Relaxed structures: Sc3IrGa2AlGe2

In Sc3IrGa2AlGe2, every Ir atom was replaced by Cu or Au. Each began in the structure of Sc3IrGa2AlGe2, and the atoms and the lattice relaxed within its symmetry.

Sc3IrGa2AlGe2 (Amm2), relaxed in PBEsol (our DFT code):
{"group": "Amm2", "cell": {"a": 4.029, "b": 11.522, "c": 6.603}, "sites": [["Al", "2b", 0.5, 0, 0.3525], ["Ga", "4e", 0.5, 0.1217, 0.7059], ["Ge", "4e", 0.5, 0.165, 0.0883], ["Ir", "2a", 0, 0, 0.5828], ["Sc", "2a", 0, 0, 0.9995], ["Sc", "4d", 0, 0.2075, 0.3811]]}

Sc3IrGa2AlGe2 (Amm2), relaxed in MS-B86bl (VASP):
{"group": "Amm2", "cell": {"a": 4.067, "b": 11.603, "c": 6.684}, "sites": [["Al", "2b", 0.5, 0, 0.3559], ["Ga", "4e", 0.5, 0.1218, 0.7048], ["Ge", "4e", 0.5, 0.1632, 0.0879], ["Ir", "2a", 0, 0, 0.5839], ["Sc", "2a", 0, 0, 0.999], ["Sc", "4d", 0, 0.208, 0.3805]]}

Sc3IrGa2AlGe2 (Amm2), relaxed in MS-PBEl (VASP):
{"group": "Amm2", "cell": {"a": 4.065, "b": 11.598, "c": 6.682}, "sites": [["Al", "2b", 0.5, 0, 0.3561], ["Ga", "4e", 0.5, 0.1219, 0.7048], ["Ge", "4e", 0.5, 0.1632, 0.0879], ["Ir", "2a", 0, 0, 0.584], ["Sc", "2a", 0, 0, 0.999], ["Sc", "4d", 0, 0.2081, 0.3804]]}

Sc3IrGa2AlGe2 (Amm2), relaxed in r2SCAN+SOC (our DFT code):
{"group": "Amm2", "cell": {"a": 4.061, "b": 11.592, "c": 6.635}, "sites": [["Al", "2b", 0.5, 0, 0.3538], ["Ga", "4e", 0.5, 0.1211, 0.7051], ["Ge", "4e", 0.5, 0.1649, 0.0884], ["Ir", "2a", 0, 0, 0.5824], ["Sc", "2a", 0, 0, 0.9989], ["Sc", "4d", 0, 0.2068, 0.3816]]}

Sc3IrGa2AlGe2 (Amm2), relaxed in HSE06 (our DFT code):
{"group": "Amm2", "cell": {"a": 4.063, "b": 11.584, "c": 6.636}, "sites": [["Al", "2b", 0.5, 0, 0.3537], ["Ga", "4e", 0.5, 0.1208, 0.7053], ["Ge", "4e", 0.5, 0.165, 0.0884], ["Ir", "2a", 0, 0, 0.5821], ["Sc", "2a", 0, 0, 0.9993], ["Sc", "4d", 0, 0.2068, 0.3814]]}

Sc3CuGa2AlGe2 (Amm2), relaxed in PBEsol (our DFT code):
{"group": "Amm2", "cell": {"a": 3.905, "b": 11.718, "c": 6.603}, "sites": [["Al", "2b", 0.5, 0, 0.3489], ["Cu", "2a", 0, 0, 0.5827], ["Ga", "4e", 0.5, 0.1204, 0.7031], ["Ge", "4e", 0.5, 0.1639, 0.0889], ["Sc", "2a", 0, 0, 0.9899], ["Sc", "4d", 0, 0.2032, 0.3899]]}

Sc3CuGa2AlGe2 (Amm2), relaxed in r2SCAN+SOC (our DFT code):
{"group": "Amm2", "cell": {"a": 3.935, "b": 11.801, "c": 6.636}, "sites": [["Al", "2b", 0.5, 0, 0.3495], ["Cu", "2a", 0, 0, 0.582], ["Ga", "4e", 0.5, 0.1197, 0.7025], ["Ge", "4e", 0.5, 0.1635, 0.089], ["Sc", "2a", 0, 0, 0.9894], ["Sc", "4d", 0, 0.2027, 0.3906]]}

Sc3AuGa2AlGe2 (Amm2), relaxed in PBEsol (our DFT code):
{"group": "Amm2", "cell": {"a": 4.046, "b": 11.972, "c": 6.539}, "sites": [["Al", "2b", 0.5, 0, 0.3453], ["Au", "2a", 0, 0, 0.5814], ["Ga", "4e", 0.5, 0.1299, 0.7013], ["Ge", "4e", 0.5, 0.161, 0.0888], ["Sc", "2a", 0, 0, 0.0076], ["Sc", "4d", 0, 0.2101, 0.3853]]}

Sc3AuGa2AlGe2 (Amm2), relaxed in r2SCAN+SOC (our DFT code):
{"group": "Amm2", "cell": {"a": 4.076, "b": 12.083, "c": 6.542}, "sites": [["Al", "2b", 0.5, 0, 0.3479], ["Au", "2a", 0, 0, 0.581], ["Ga", "4e", 0.5, 0.1306, 0.6996], ["Ge", "4e", 0.5, 0.1599, 0.0882], ["Sc", "2a", 0, 0, 0.0081], ["Sc", "4d", 0, 0.209, 0.3863]]}

Sc3AuGa2AlGe2 (Amm2), relaxed in HSE06 (our DFT code):
{"group": "Amm2", "cell": {"a": 4.086, "b": 12.099, "c": 6.553}, "sites": [["Al", "2b", 0.5, 0, 0.3467], ["Au", "2a", 0, 0, 0.5802], ["Ga", "4e", 0.5, 0.1299, 0.7001], ["Ge", "4e", 0.5, 0.1603, 0.0885], ["Sc", "2a", 0, 0, 0.009], ["Sc", "4d", 0, 0.2094, 0.3861]]}
